Relaxed structures: Mg2SnSiO6

In Mg2SnSiO6, one Si atom in 4 was replaced by Fe, Ga or Sb. All runs used one cell of 40 atoms, in which the atoms and the lattice relaxed.

Fe substituting for Si in Mg2SnSiO6 (R3), 1 in 4, spin-polarized, relaxed in PBEsol (VASP):
{"group": "R3", "cell": {"a": 10.118, "c": 13.656}, "sites": [["Fe", "3a", 0, 0, 0.1548], ["Mg", "3a", 0, 0, 0.3612], ["Mg", "3a", 0, 0, 0.6433], ["Mg", "9b", 0.0016, 0.4995, 0.6432], ["Mg", "9b", 0.0024, 0.5023, 0.3611], ["O", "9b", 0.0063, 0.6918, 0.4206], ["O", "9b", 0.007, 0.1918, 0.4202], ["O", "9b", 0.0194, 0.1677, 0.0846], ["O", "9b", 0.0296, 0.8402, 0.576], ["O", "9b", 0.0296, 0.3396, 0.5754], ["O", "9b", 0.147, 0.1423, 0.2457], ["O", "9b", 0.1606, 0.6897, 0.5761], ["O", "9b", 0.1725, 0.026, 0.7534], ["Si", "9b", 0.1667, 0.3335, 0.4869], ["Sn", "3a", 0, 0, 0.8532], ["Sn", "9b", 0.1673, 0.3349, 0.1862]]}

Ga substituting for Si in Mg2SnSiO6 (R3), 1 in 4, spin-polarized, relaxed in PBEsol (VASP):
{"group": "R3", "cell": {"a": 10.149, "c": 13.755}, "sites": [["Ga", "3a", 0, 0, 0.1477], ["Mg", "3a", 0, 0, 0.3579], ["Mg", "3a", 0, 0, 0.6423], ["Mg", "9b", 0.0022, 0.4996, 0.6427], ["Mg", "9b", 0.003, 0.5007, 0.3609], ["O", "9b", 0.0083, 0.6906, 0.4229], ["O", "9b", 0.0092, 0.1902, 0.4219], ["O", "9b", 0.0236, 0.1784, 0.0813], ["O", "9b", 0.0294, 0.3387, 0.5746], ["O", "9b", 0.0297, 0.8399, 0.5765], ["O", "9b", 0.1501, 0.1481, 0.2492], ["O", "9b", 0.1624, 0.691, 0.5761], ["O", "9b", 0.1728, 0.0261, 0.7537], ["Si", "9b", 0.1662, 0.3334, 0.4878], ["Sn", "3a", 0, 0, 0.8519], ["Sn", "9b", 0.1672, 0.8326, 0.1858]]}

Sb substituting for Si in Mg2SnSiO6 (R3), 1 in 4, relaxed in PBEsol (VASP):
{"group": "R3", "cell": {"a": 10.248, "c": 13.818}, "sites": [["Mg", "3a", 0, 0, 0.3639], ["Mg", "3a", 0, 0, 0.6444], ["Mg", "9b", 0.0004, 0.4992, 0.64], ["Mg", "9b", 0.0089, 0.5042, 0.3592], ["O", "9b", 0.0057, 0.8514, 0.2497], ["O", "9b", 0.0063, 0.6894, 0.4247], ["O", "9b", 0.0124, 0.1895, 0.4223], ["O", "9b", 0.0232, 0.1906, 0.0798], ["O", "9b", 0.0299, 0.3395, 0.5734], ["O", "9b", 0.0323, 0.8429, 0.578], ["O", "9b", 0.163, 0.6912, 0.5771], ["O", "9b", 0.1724, 0.0286, 0.7537], ["Sb", "3a", 0, 0, 0.1457], ["Si", "9b", 0.167, 0.8319, 0.4874], ["Sn", "3a", 0, 0, 0.8529], ["Sn", "9b", 0.172, 0.3461, 0.1859]]}
